Relaxed structures: Hf3ZrN4

In Hf3ZrN4, every Hf atom was replaced by Ti, Nb or Ru. Each began in the structure of Hf3ZrN4, and the atoms and the lattice relaxed within its symmetry.

Hf3ZrN4 (C2/m), relaxed in LDA (SIESTA):
{"group": "C2/m", "cell": {"a": 10.52, "b": 3.17, "c": 5.492, "beta": 100.01}, "sites": [["Hf", "2a", 0, 0, 0], ["Hf", "4i", 0.2482, 0, 0.7481], ["N", "4i", 0.1267, 0.5, 0.8816], ["N", "4i", 0.1284, 0, 0.3702], ["Zr", "2d", 0, 0.5, 0.5]]}

Ti3ZrN4 (C2/m), relaxed in r2SCAN (VASP):
{"group": "C2/m", "cell": {"a": 10.158, "b": 3.064, "c": 5.332, "beta": 99.95}, "sites": [["N", "4i", 0.1269, 0.5, 0.8834], ["N", "4i", 0.132, 0, 0.3682], ["Ti", "2a", 0, 0, 0], ["Ti", "4i", 0.2468, 0.5, 0.2402], ["Zr", "2d", 0, 0.5, 0.5]]}

Ti3ZrN4 (C2/m), relaxed in LDA (SIESTA):
{"group": "C2/m", "cell": {"a": 10.029, "b": 3.025, "c": 5.261, "beta": 99.98}, "sites": [["N", "4i", 0.127, 0.5, 0.8845], ["N", "4i", 0.1326, 0, 0.3676], ["Ti", "2a", 0, 0, 0], ["Ti", "4i", 0.248, 0.5, 0.2413], ["Zr", "2d", 0, 0.5, 0.5]]}

Nb3ZrN4 (C2/m), unstable to distortion according to a learned potential, relaxed in PBEsol (VASP):
{"group": "C2/m", "cell": {"a": 10.367, "b": 3.109, "c": 5.456, "beta": 99.59}, "sites": [["N", "4i", 0.1215, 0.5, 0.8657], ["N", "4i", 0.1324, 0, 0.3787], ["Nb", "2a", 0, 0, 0], ["Nb", "4i", 0.2435, 0.5, 0.2249], ["Zr", "2d", 0, 0.5, 0.5]]}

Nb3ZrN4 (C2/m), unstable to distortion according to a learned potential, relaxed in LDA (SIESTA):
{"group": "C2/m", "cell": {"a": 10.336, "b": 3.102, "c": 5.433, "beta": 99.62}, "sites": [["N", "4i", 0.1214, 0.5, 0.8662], ["N", "4i", 0.1321, 0, 0.3789], ["Nb", "2a", 0, 0, 0], ["Nb", "4i", 0.2439, 0.5, 0.2259], ["Zr", "2d", 0, 0.5, 0.5]]}

Ru3ZrN4 (C2/m), unstable to distortion according to a learned potential, relaxed in PBEsol (VASP):
{"group": "C2/m", "cell": {"a": 9.497, "b": 3.177, "c": 5.323, "beta": 95.82}, "sites": [["N", "4i", 0.1353, 0, 0.3508], ["N", "4i", 0.1411, 0.5, 0.9278], ["Ru", "2a", 0, 0, 0], ["Ru", "4i", 0.2291, 0, 0.7444], ["Zr", "2d", 0, 0.5, 0.5]]}

Ru3ZrN4 (C2/m), unstable to distortion according to a learned potential, relaxed in LDA (SIESTA):
{"group": "C2/m", "cell": {"a": 9.467, "b": 3.177, "c": 5.29, "beta": 95.86}, "sites": [["N", "4i", 0.1352, 0, 0.3505], ["N", "4i", 0.1404, 0.5, 0.9261], ["Ru", "2a", 0, 0, 0], ["Ru", "4i", 0.2294, 0, 0.7437], ["Zr", "2d", 0, 0.5, 0.5]]}

Nb3ZrN4 (C2/m), held on the lattice of Hf3ZrN4, relaxed in r2SCAN (VASP):
{"group": "C2/m", "cell": {"a": 10.629, "b": 3.201, "c": 5.556, "beta": 100.07}, "sites": [["N", "4i", 0.1207, 0.5, 0.863], ["N", "4i", 0.131, 0, 0.3775], ["Nb", "2a", 0, 0, 0], ["Nb", "4i", 0.2419, 0.5, 0.2212], ["Zr", "2d", 0, 0.5, 0.5]]}

Nb3ZrN4 (C2/m), held on the lattice of Hf3ZrN4, relaxed in PBEsol (VASP):
{"group": "C2/m", "cell": {"a": 10.573, "b": 3.186, "c": 5.519, "beta": 100.01}, "sites": [["N", "4i", 0.1214, 0.5, 0.867], ["N", "4i", 0.1319, 0, 0.3766], ["Nb", "2a", 0, 0, 0], ["Nb", "4i", 0.2435, 0.5, 0.2246], ["Zr", "2d", 0, 0.5, 0.5]]}

Nb3ZrN4 (C2/m), held on the lattice of Hf3ZrN4, relaxed in LDA (SIESTA):
{"group": "C2/m", "cell": {"a": 10.521, "b": 3.17, "c": 5.491, "beta": 100.01}, "sites": [["N", "4i", 0.1214, 0.5, 0.8673], ["N", "4i", 0.1318, 0, 0.3771], ["Nb", "2a", 0, 0, 0], ["Nb", "4i", 0.244, 0.5, 0.2257], ["Zr", "2d", 0, 0.5, 0.5]]}
